Relaxed structures: W4Se5Te3

Biaxial strain was applied to W4Se5Te3 in the (0001) plane. Positive strain is tensile. The atoms and the rest of the lattice relaxed, so that the only stress is the imposed one.

W4Se5Te3 (P3m1), relaxed in LDA (GPAW):
{"group": "P3m1", "cell": {"a": 3.328, "c": 26.364}, "sites": [["Se", "1b", "1/3", "2/3", 0.3103], ["Se", "1b", "1/3", "2/3", 0.9417], ["Se", "1c", "2/3", "1/3", 0.0572], ["Se", "1c", "2/3", "1/3", 0.564], ["Se", "1c", "2/3", "1/3", 0.6882], ["Te", "1b", "1/3", "2/3", 0.4427], ["Te", "1b", "1/3", "2/3", 0.8093], ["Te", "1c", "2/3", "1/3", 0.1897], ["W", "1b", "1/3", "2/3", 0.1188], ["W", "1b", "1/3", "2/3", 0.6261], ["W", "1c", "2/3", "1/3", 0.3719], ["W", "1c", "2/3", "1/3", 0.8801]]}

W4Se5Te3 (P3m1), -1% biaxial strain in the (0001) plane, relaxed in r2SCAN+D3(BJ) (VASP):
{"group": "P3m1", "cell": {"a": 3.35, "c": 27.07}, "sites": [["Se", "1b", "1/3", "2/3", 0.3114], ["Se", "1b", "1/3", "2/3", 0.9408], ["Se", "1c", "2/3", "1/3", 0.0581], ["Se", "1c", "2/3", "1/3", 0.5653], ["Se", "1c", "2/3", "1/3", 0.6871], ["Te", "1b", "1/3", "2/3", 0.4415], ["Te", "1b", "1/3", "2/3", 0.8108], ["Te", "1c", "2/3", "1/3", 0.1882], ["W", "1b", "1/3", "2/3", 0.1185], ["W", "1b", "1/3", "2/3", 0.6262], ["W", "1c", "2/3", "1/3", 0.3718], ["W", "1c", "2/3", "1/3", 0.8804]]}

W4Se5Te3 (P3m1), -1% biaxial strain in the (0001) plane, relaxed in rev-vdW-DF2 (Quantum ESPRESSO):
{"group": "P3m1", "cell": {"a": 3.358, "c": 27.127}, "sites": [["Se", "1b", "1/3", "2/3", 0.311], ["Se", "1b", "1/3", "2/3", 0.9411], ["Se", "1c", "2/3", "1/3", 0.0578], ["Se", "1c", "2/3", "1/3", 0.5647], ["Se", "1c", "2/3", "1/3", 0.6874], ["Te", "1b", "1/3", "2/3", 0.4425], ["Te", "1b", "1/3", "2/3", 0.8096], ["Te", "1c", "2/3", "1/3", 0.1893], ["W", "1b", "1/3", "2/3", 0.1187], ["W", "1b", "1/3", "2/3", 0.626], ["W", "1c", "2/3", "1/3", 0.3718], ["W", "1c", "2/3", "1/3", 0.8802]]}

W4Se5Te3 (P3m1), -1% biaxial strain in the (0001) plane, relaxed in LDA (GPAW):
{"group": "P3m1", "cell": {"a": 3.295, "c": 26.493}, "sites": [["Se", "1b", "1/3", "2/3", 0.3101], ["Se", "1b", "1/3", "2/3", 0.9418], ["Se", "1c", "2/3", "1/3", 0.0571], ["Se", "1c", "2/3", "1/3", 0.5638], ["Se", "1c", "2/3", "1/3", 0.6883], ["Te", "1b", "1/3", "2/3", 0.443], ["Te", "1b", "1/3", "2/3", 0.809], ["Te", "1c", "2/3", "1/3", 0.1899], ["W", "1b", "1/3", "2/3", 0.1188], ["W", "1b", "1/3", "2/3", 0.6261], ["W", "1c", "2/3", "1/3", 0.3719], ["W", "1c", "2/3", "1/3", 0.88]]}

W4Se5Te3 (P3m1), +1% biaxial strain in the (0001) plane, relaxed in r2SCAN+D3(BJ) (VASP):
{"group": "P3m1", "cell": {"a": 3.418, "c": 26.822}, "sites": [["Se", "1b", "1/3", "2/3", 0.3116], ["Se", "1b", "1/3", "2/3", 0.9408], ["Se", "1c", "2/3", "1/3", 0.0583], ["Se", "1c", "2/3", "1/3", 0.5656], ["Se", "1c", "2/3", "1/3", 0.6867], ["Te", "1b", "1/3", "2/3", 0.4409], ["Te", "1b", "1/3", "2/3", 0.8116], ["Te", "1c", "2/3", "1/3", 0.1875], ["W", "1b", "1/3", "2/3", 0.1183], ["W", "1b", "1/3", "2/3", 0.6262], ["W", "1c", "2/3", "1/3", 0.3717], ["W", "1c", "2/3", "1/3", 0.8808]]}

W4Se5Te3 (P3m1), +1% biaxial strain in the (0001) plane, relaxed in rev-vdW-DF2 (Quantum ESPRESSO):
{"group": "P3m1", "cell": {"a": 3.426, "c": 26.849}, "sites": [["Se", "1b", "1/3", "2/3", 0.3112], ["Se", "1b", "1/3", "2/3", 0.9411], ["Se", "1c", "2/3", "1/3", 0.0578], ["Se", "1c", "2/3", "1/3", 0.5651], ["Se", "1c", "2/3", "1/3", 0.6872], ["Te", "1b", "1/3", "2/3", 0.442], ["Te", "1b", "1/3", "2/3", 0.8103], ["Te", "1c", "2/3", "1/3", 0.1886], ["W", "1b", "1/3", "2/3", 0.1183], ["W", "1b", "1/3", "2/3", 0.6261], ["W", "1c", "2/3", "1/3", 0.3718], ["W", "1c", "2/3", "1/3", 0.8805]]}

W4Se5Te3 (P3m1), +1% biaxial strain in the (0001) plane, relaxed in LDA (GPAW):
{"group": "P3m1", "cell": {"a": 3.361, "c": 26.23}, "sites": [["Se", "1b", "1/3", "2/3", 0.3105], ["Se", "1b", "1/3", "2/3", 0.9416], ["Se", "1c", "2/3", "1/3", 0.0573], ["Se", "1c", "2/3", "1/3", 0.5642], ["Se", "1c", "2/3", "1/3", 0.688], ["Te", "1b", "1/3", "2/3", 0.4426], ["Te", "1b", "1/3", "2/3", 0.8096], ["Te", "1c", "2/3", "1/3", 0.1894], ["W", "1b", "1/3", "2/3", 0.1187], ["W", "1b", "1/3", "2/3", 0.6261], ["W", "1c", "2/3", "1/3", 0.3719], ["W", "1c", "2/3", "1/3", 0.8802]]}

W4Se5Te3 (P3m1), +2% biaxial strain in the (0001) plane, relaxed in r2SCAN+D3(BJ) (VASP):
{"group": "P3m1", "cell": {"a": 3.452, "c": 26.695}, "sites": [["Se", "1b", "1/3", "2/3", 0.3117], ["Se", "1b", "1/3", "2/3", 0.9408], ["Se", "1c", "2/3", "1/3", 0.0583], ["Se", "1c", "2/3", "1/3", 0.5658], ["Se", "1c", "2/3", "1/3", 0.6866], ["Te", "1b", "1/3", "2/3", 0.4407], ["Te", "1b", "1/3", "2/3", 0.8119], ["Te", "1c", "2/3", "1/3", 0.1872], ["W", "1b", "1/3", "2/3", 0.1181], ["W", "1b", "1/3", "2/3", 0.6262], ["W", "1c", "2/3", "1/3", 0.3716], ["W", "1c", "2/3", "1/3", 0.8809]]}

W4Se5Te3 (P3m1), +2% biaxial strain in the (0001) plane, relaxed in rev-vdW-DF2 (Quantum ESPRESSO):
{"group": "P3m1", "cell": {"a": 3.46, "c": 26.713}, "sites": [["Se", "1b", "1/3", "2/3", 0.3113], ["Se", "1b", "1/3", "2/3", 0.9411], ["Se", "1c", "2/3", "1/3", 0.0579], ["Se", "1c", "2/3", "1/3", 0.5653], ["Se", "1c", "2/3", "1/3", 0.6871], ["Te", "1b", "1/3", "2/3", 0.4418], ["Te", "1b", "1/3", "2/3", 0.8107], ["Te", "1c", "2/3", "1/3", 0.1883], ["W", "1b", "1/3", "2/3", 0.1182], ["W", "1b", "1/3", "2/3", 0.6261], ["W", "1c", "2/3", "1/3", 0.3717], ["W", "1c", "2/3", "1/3", 0.8807]]}

W4Se5Te3 (P3m1), +2% biaxial strain in the (0001) plane, relaxed in LDA (GPAW):
{"group": "P3m1", "cell": {"a": 3.394, "c": 26.084}, "sites": [["Se", "1b", "1/3", "2/3", 0.3105], ["Se", "1b", "1/3", "2/3", 0.9417], ["Se", "1c", "2/3", "1/3", 0.0572], ["Se", "1c", "2/3", "1/3", 0.5644], ["Se", "1c", "2/3", "1/3", 0.6879], ["Te", "1b", "1/3", "2/3", 0.4424], ["Te", "1b", "1/3", "2/3", 0.81], ["Te", "1c", "2/3", "1/3", 0.189], ["W", "1b", "1/3", "2/3", 0.1184], ["W", "1b", "1/3", "2/3", 0.6261], ["W", "1c", "2/3", "1/3", 0.3718], ["W", "1c", "2/3", "1/3", 0.8805]]}

W4Se5Te3 (P3m1), +2% biaxial strain in the (0001) plane, other dimensions held, relaxed in r2SCAN+D3(BJ) (VASP):
{"group": "P3m1", "cell": {"a": 3.452, "c": 26.951}, "sites": [["Se", "1b", "1/3", "2/3", 0.3123], ["Se", "1b", "1/3", "2/3", 0.9402], ["Se", "1c", "2/3", "1/3", 0.0589], ["Se", "1c", "2/3", "1/3", 0.5664], ["Se", "1c", "2/3", "1/3", 0.6861], ["Te", "1b", "1/3", "2/3", 0.4401], ["Te", "1b", "1/3", "2/3", 0.8125], ["Te", "1c", "2/3", "1/3", 0.1867], ["W", "1b", "1/3", "2/3", 0.1182], ["W", "1b", "1/3", "2/3", 0.6262], ["W", "1c", "2/3", "1/3", 0.3717], ["W", "1c", "2/3", "1/3", 0.8809]]}

W4Se5Te3 (P3m1), +2% biaxial strain in the (0001) plane, other dimensions held, relaxed in rev-vdW-DF2 (Quantum ESPRESSO):
{"group": "P3m1", "cell": {"a": 3.46, "c": 26.995}, "sites": [["Se", "1b", "1/3", "2/3", 0.3119], ["Se", "1b", "1/3", "2/3", 0.9405], ["Se", "1c", "2/3", "1/3", 0.0585], ["Se", "1c", "2/3", "1/3", 0.5658], ["Se", "1c", "2/3", "1/3", 0.6865], ["Te", "1b", "1/3", "2/3", 0.4411], ["Te", "1b", "1/3", "2/3", 0.8113], ["Te", "1c", "2/3", "1/3", 0.1876], ["W", "1b", "1/3", "2/3", 0.1182], ["W", "1b", "1/3", "2/3", 0.6261], ["W", "1c", "2/3", "1/3", 0.3717], ["W", "1c", "2/3", "1/3", 0.8807]]}

W4Se5Te3 (P3m1), +2% biaxial strain in the (0001) plane, other dimensions held, relaxed in LDA (GPAW):
{"group": "P3m1", "cell": {"a": 3.394, "c": 26.364}, "sites": [["Se", "1b", "1/3", "2/3", 0.3111], ["Se", "1b", "1/3", "2/3", 0.9412], ["Se", "1c", "2/3", "1/3", 0.0579], ["Se", "1c", "2/3", "1/3", 0.565], ["Se", "1c", "2/3", "1/3", 0.6873], ["Te", "1b", "1/3", "2/3", 0.4416], ["Te", "1b", "1/3", "2/3", 0.8107], ["Te", "1c", "2/3", "1/3", 0.1883], ["W", "1b", "1/3", "2/3", 0.1184], ["W", "1b", "1/3", "2/3", 0.6261], ["W", "1c", "2/3", "1/3", 0.3717], ["W", "1c", "2/3", "1/3", 0.8806]]}
